Relaxed structures: CuCoSnSe4

Biaxial strain was applied to CuCoSnSe4 in the (001) plane. Positive strain is tensile. Indices refer to the conventional cell of the ordered crystal (Imma). The atoms and the rest of the lattice relaxed, so that the only stress is the imposed one.

CuCoSnSe4 (Imma), relaxed in HSE06:
{"group": "Imma", "cell": {"a": 7.377, "b": 7.538, "c": 10.526}, "sites": [["Co", "4d", 0.25, 0.25, 0.75], ["Cu", "4e", 0, 0.25, 0.3668], ["Se", "8h", 0, 0.0343, 0.7488], ["Se", "8i", 0.2468, 0.25, 0.5202], ["Sn", "4a", 0, 0, 0]]}

CuCoSnSe4 (Imma), +1% biaxial strain in the (001) plane, relaxed in HSE06:
{"group": "Imma", "cell": {"a": 7.45, "b": 7.614, "c": 10.427}, "sites": [["Co", "4d", 0.25, 0.25, 0.75], ["Cu", "4e", 0, 0.25, 0.3674], ["Se", "8h", 0, 0.0366, 0.7471], ["Se", "8i", 0.2494, 0.25, 0.5181], ["Sn", "4a", 0, 0, 0]]}

CuCoSnSe4 (Imma), +1% biaxial strain in the (001) plane, relaxed in PBEsol:
{"group": "Imma", "cell": {"a": 7.414, "b": 7.474, "c": 10.374}, "sites": [["Co", "4d", 0.25, 0.25, 0.75], ["Cu", "4e", 0, 0.25, 0.3693], ["Se", "8h", 0, 0.0363, 0.7445], ["Se", "8i", 0.2433, 0.25, 0.5201], ["Sn", "4a", 0, 0, 0]]}

CuCoSnSe4 (Imma), +1% biaxial strain in the (001) plane, relaxed in r2SCAN:
{"group": "Imma", "cell": {"a": 7.467, "b": 7.582, "c": 10.433}, "sites": [["Co", "4d", 0.25, 0.25, 0.75], ["Cu", "4e", 0, 0.25, 0.3683], ["Se", "8h", 0, 0.034, 0.7459], ["Se", "8i", 0.2468, 0.25, 0.5176], ["Sn", "4a", 0, 0, 0]]}

CuCoSnSe4 (Imma), +2% biaxial strain in the (001) plane, relaxed in HSE06:
{"group": "Imma", "cell": {"a": 7.524, "b": 7.689, "c": 10.328}, "sites": [["Co", "4d", 0.25, 0.25, 0.75], ["Cu", "4e", 0, 0.25, 0.3684], ["Se", "8h", 0, 0.0389, 0.7454], ["Se", "8i", 0.248, 0.25, 0.984], ["Sn", "4a", 0, 0, 0]]}

CuCoSnSe4 (Imma), +2% biaxial strain in the (001) plane, relaxed in PBEsol:
{"group": "Imma", "cell": {"a": 7.487, "b": 7.548, "c": 10.266}, "sites": [["Co", "4d", 0.25, 0.25, 0.75], ["Cu", "4e", 0, 0.25, 0.3698], ["Se", "8h", 0, 0.0389, 0.7425], ["Se", "8i", 0.2459, 0.25, 0.5177], ["Sn", "4a", 0, 0, 0]]}

CuCoSnSe4 (Imma), +2% biaxial strain in the (001) plane, relaxed in r2SCAN:
{"group": "Imma", "cell": {"a": 7.541, "b": 7.657, "c": 10.331}, "sites": [["Co", "4d", 0.25, 0.25, 0.75], ["Cu", "4e", 0, 0.25, 0.3691], ["Se", "8h", 0, 0.0362, 0.744], ["Se", "8i", 0.2493, 0.25, 0.5154], ["Sn", "4a", 0, 0, 0]]}

CuCoSnSe4 (Imma), +3% biaxial strain in the (001) plane, relaxed in HSE06:
{"group": "Imma", "cell": {"a": 7.598, "b": 7.765, "c": 10.229}, "sites": [["Co", "4d", 0.25, 0.25, 0.75], ["Cu", "4e", 0, 0.25, 0.3697], ["Se", "8h", 0, 0.0412, 0.7437], ["Se", "8i", 0.2455, 0.25, 0.9861], ["Sn", "4a", 0, 0, 0]]}

CuCoSnSe4 (Imma), +3% biaxial strain in the (001) plane, relaxed in PBEsol:
{"group": "Imma", "cell": {"a": 7.56, "b": 7.622, "c": 10.158}, "sites": [["Co", "4d", 0.25, 0.25, 0.75], ["Cu", "4e", 0, 0.25, 0.3707], ["Se", "8h", 0, 0.0414, 0.7405], ["Se", "8i", 0.2486, 0.25, 0.5153], ["Sn", "4a", 0, 0, 0]]}

CuCoSnSe4 (Imma), +3% biaxial strain in the (001) plane, relaxed in r2SCAN:
{"group": "Imma", "cell": {"a": 7.615, "b": 7.732, "c": 10.229}, "sites": [["Co", "4d", 0.25, 0.25, 0.75], ["Cu", "4e", 0, 0.25, 0.3702], ["Se", "8h", 0, 0.0385, 0.7422], ["Se", "8i", 0.2481, 0.25, 0.9868], ["Sn", "4a", 0, 0, 0]]}

CuCoSnSe4 (Imma), +3% biaxial strain in the (001) plane, other dimensions held, relaxed in HSE06:
{"group": "Imma", "cell": {"a": 7.598, "b": 7.765, "c": 10.526}, "sites": [["Co", "4d", 0.25, 0.25, 0.75], ["Cu", "4e", 0, 0.25, 0.3722], ["Se", "8h", 0, 0.0392, 0.7474], ["Se", "8i", 0.2471, 0.25, 0.9817], ["Sn", "4a", 0, 0, 0]]}

CuCoSnSe4 (Imma), +3% biaxial strain in the (001) plane, other dimensions held, relaxed in PBEsol:
{"group": "Imma", "cell": {"a": 7.56, "b": 7.622, "c": 10.482}, "sites": [["Co", "4d", 0.25, 0.25, 0.75], ["Cu", "4e", 0, 0.25, 0.3745], ["Se", "8h", 0, 0.039, 0.7443], ["Se", "8i", 0.2465, 0.25, 0.5208], ["Sn", "4a", 0, 0, 0]]}

CuCoSnSe4 (Imma), +3% biaxial strain in the (001) plane, other dimensions held, relaxed in r2SCAN:
{"group": "Imma", "cell": {"a": 7.615, "b": 7.732, "c": 10.534}, "sites": [["Co", "4d", 0.25, 0.25, 0.75], ["Cu", "4e", 0, 0.25, 0.3728], ["Se", "8h", 0, 0.0363, 0.7458], ["Se", "8i", 0.2499, 0.25, 0.5179], ["Sn", "4a", 0, 0, 0]]}
